Relaxed structures: CuFe

Films of CuFe with (11-20) faces were cut to different thicknesses. Each has the bulk's composition, and bare surfaces. Indices refer to the conventional cell of the ordered crystal (R-3m). On the cubic axes of the simpler crystal in which Fe and Cu aren't told apart, (11-20) is of the type {110}. The in-plane lattice was held at the bulk's, and all atoms relaxed.

The (11-20) surface of CuFe (R-3m), 4.9 Å film, spin-polarized, relaxed in PBEsol (Quantum ESPRESSO):
8
Lattice="4.4466 -0.0104 0 -1.3812 4.0798 0 0 0 16.7099" pbc="T T F"
Cu 2.223 -0.005 6.583
Fe -0.691 2.04 6.632
Cu 1.533 2.035 7.639
Fe 0 0 7.72
Fe -0.691 2.04 8.99
Cu 2.223 -0.005 9.071
Fe 0 0 10.078
Cu 1.533 2.035 10.127

The (11-20) surface of CuFe (R-3m), 6.2 Å film, spin-polarized, relaxed in PBEsol (Quantum ESPRESSO):
10
Lattice="4.4466 -0.0104 0 -1.3812 4.0798 0 0 0 17.9466" pbc="T T F"
Cu 2.223 -0.005 6.537
Fe -0.691 2.04 6.579
Fe 0 0 7.705
Cu 1.533 2.035 7.669
Cu 2.223 -0.005 8.973
Fe -0.691 2.04 8.973
Fe 0 0 10.242
Cu 1.533 2.035 10.277
Cu 2.223 -0.005 11.409
Fe -0.691 2.04 11.367

The (11-20) surface of CuFe (R-3m), 7.4 Å film, spin-polarized, relaxed in PBEsol (Quantum ESPRESSO):
12
Lattice="4.4466 -0.0104 0 -1.3812 4.0798 0 0 0 19.1832" pbc="T T F"
Cu 2.223 -0.005 6.549
Fe -0.691 2.04 6.587
Fe 0 0 7.715
Cu 1.533 2.035 7.655
Fe -0.691 2.04 8.943
Cu 2.223 -0.005 9.002
Fe 0 0 10.241
Cu 1.533 2.035 10.181
Cu 2.223 -0.005 11.529
Fe -0.691 2.04 11.468
Fe 0 0 12.596
Cu 1.533 2.035 12.634

The (11-20) surface of CuFe (R-3m), 8.7 Å film, spin-polarized, relaxed in PBEsol (Quantum ESPRESSO):
14
Lattice="4.4466 -0.0104 0 -1.3812 4.0798 0 0 0 20.4198" pbc="T T F"
Cu 2.223 -0.005 6.53
Fe -0.691 2.04 6.584
Cu 1.533 2.035 7.649
Fe 0 0 7.699
Cu 2.223 -0.005 8.976
Fe -0.691 2.04 8.956
Fe 0 0 10.21
Cu 1.533 2.035 10.21
Cu 2.223 -0.005 11.443
Fe -0.691 2.04 11.464
Fe 0 0 12.72
Cu 1.533 2.035 12.771
Fe -0.691 2.04 13.836
Cu 2.223 -0.005 13.89
